Relaxed structures: LiTaO3

Biaxial strain was applied to LiTaO3 in the (11-20) plane. Positive strain is tensile. The atoms and the rest of the lattice relaxed, so that the only stress is the imposed one.

LiTaO3 (R3c), -2.4% biaxial strain in the (11-20) plane, relaxed in PBEsol (VASP):
{"group": "Cc", "cell": {"a": 8.696, "b": 5.216, "c": 5.338, "beta": 122.89}, "sites": [["Li", "4a", 0.0328, 0.252, 0.846], ["O", "4a", 0.1687, 0.054, 0.7098], ["O", "4a", 0.2987, 0.4281, 0.2073], ["O", "4a", 0.4917, 0.1195, 0.7038], ["Ta", "4a", 0.2463, 0.2528, 0.4977]]}

LiTaO3 (R3c), -1.2% biaxial strain in the (11-20) plane, relaxed in PBEsol (VASP):
{"group": "Cc", "cell": {"a": 8.803, "b": 5.181, "c": 5.404, "beta": 122.89}, "sites": [["Li", "4a", 0.0323, 0.251, 0.8457], ["O", "4a", 0.17, 0.0542, 0.7088], ["O", "4a", 0.297, 0.4291, 0.2075], ["O", "4a", 0.4915, 0.1229, 0.7059], ["Ta", "4a", 0.2473, 0.2515, 0.4967]]}

LiTaO3 (R3c), +1.2% biaxial strain in the (11-20) plane, relaxed in PBEsol (VASP):
{"group": "Cc", "cell": {"a": 9.017, "b": 5.108, "c": 5.535, "beta": 122.89}, "sites": [["Li", "4a", 0.0321, 0.2492, 0.8479], ["O", "4a", 0.1722, 0.0535, 0.7054], ["O", "4a", 0.2932, 0.4312, 0.2072], ["O", "4a", 0.4904, 0.1288, 0.7079], ["Ta", "4a", 0.2502, 0.2486, 0.4961]]}

LiTaO3 (R3c), +2.4% biaxial strain in the (11-20) plane, relaxed in PBEsol (VASP):
{"group": "Cc", "cell": {"a": 9.124, "b": 5.073, "c": 5.601, "beta": 122.89}, "sites": [["Li", "4a", 0.0325, 0.2486, 0.8508], ["O", "4a", 0.1728, 0.0523, 0.7026], ["O", "4a", 0.2912, 0.4327, 0.207], ["O", "4a", 0.4893, 0.1308, 0.7074], ["Ta", "4a", 0.2523, 0.2468, 0.4968]]}

LiTaO3 (R3c), +2.4% biaxial strain in the (11-20) plane, other dimensions held, relaxed in PBEsol (VASP):
{"group": "Cc", "cell": {"a": 9.124, "b": 5.144, "c": 5.601, "beta": 122.89}, "sites": [["Li", "4a", 0.033, 0.2497, 0.8507], ["O", "4a", 0.1752, 0.0503, 0.7037], ["O", "4a", 0.2896, 0.4353, 0.2064], ["O", "4a", 0.4893, 0.1348, 0.7069], ["Ta", "4a", 0.2512, 0.248, 0.4969]]}
